Cubic GeAl2O4 from first principles

This crystal was built from CoFe2O4 (Fd-3m) by replacing Fe by Al, then replacing Co by Ge.

We optimised the atoms and lattice with plane-wave PBEsol in VASP, keeping the symmetry. We then ran rSCAN (GPAW) on the result. For comparison we relaxed it with the machine-learned potential MACE-MPA-0.

Computing times, on virtual CPUs of a shared server
Method | k-points | One run
PBEsol (VASP) | 7×7×7 | not given
rSCAN (GPAW) | 7×7×7 | 5 min on 4 CPUs
MACE-MPA-0 | n/a | 1.4 s on 1 CPU
One run is the wall time to compute the 14-atom cell from scratch, at fixed geometry with those k-points, plus any analysis of its bands, orbitals and charges, which differs between methods.

A machine-learned potential finds that this structure, once disturbed, distorts and gains at least 14 meV per atom.

The crystal is cubic (Fd-3m). Its primitive cell in POSCAR format:
GeAl2O4
1.0
0 4.2099 4.2099
4.2099 0 4.2099
4.2099 4.2099 0
O Al Ge
8 4 2
Direct
0.355 0.355 0.935
0.355 0.935 0.355
0.935 0.355 0.355
0.355 0.355 0.355
0.895 0.895 0.315
0.895 0.315 0.895
0.315 0.895 0.895
0.895 0.895 0.895
0.125 0.125 0.625
0.125 0.625 0.125
0.625 0.125 0.125
0.125 0.125 0.125
0.75 0.75 0.75
0.5 0.5 0.5

Al has 6 O at 1.95 Å; Ge has 4 O at 2.11 Å.

Property | Method and value
Band gap (eV) | PBEsol gives 1.83, rSCAN gives 2.17
Formation energy (eV/atom) | PBEsol gives −2.367
Volume per atom (Å³) | PBEsol gives 10.66, MACE-MPA-0 gives 11.20
Harmonic-mean electron mass (m_e) | PBEsol gives 0.874
Highest TO phonon at Γ (cm⁻¹) | PBEsol gives 705, MACE-MPA-0 gives 684

In PBEsol the gap is indirect; the valence edge is mainly O p and Ge s; the conduction edge is mainly Ge p and O p.

At 0 K, PBEsol finds it unstable against strain.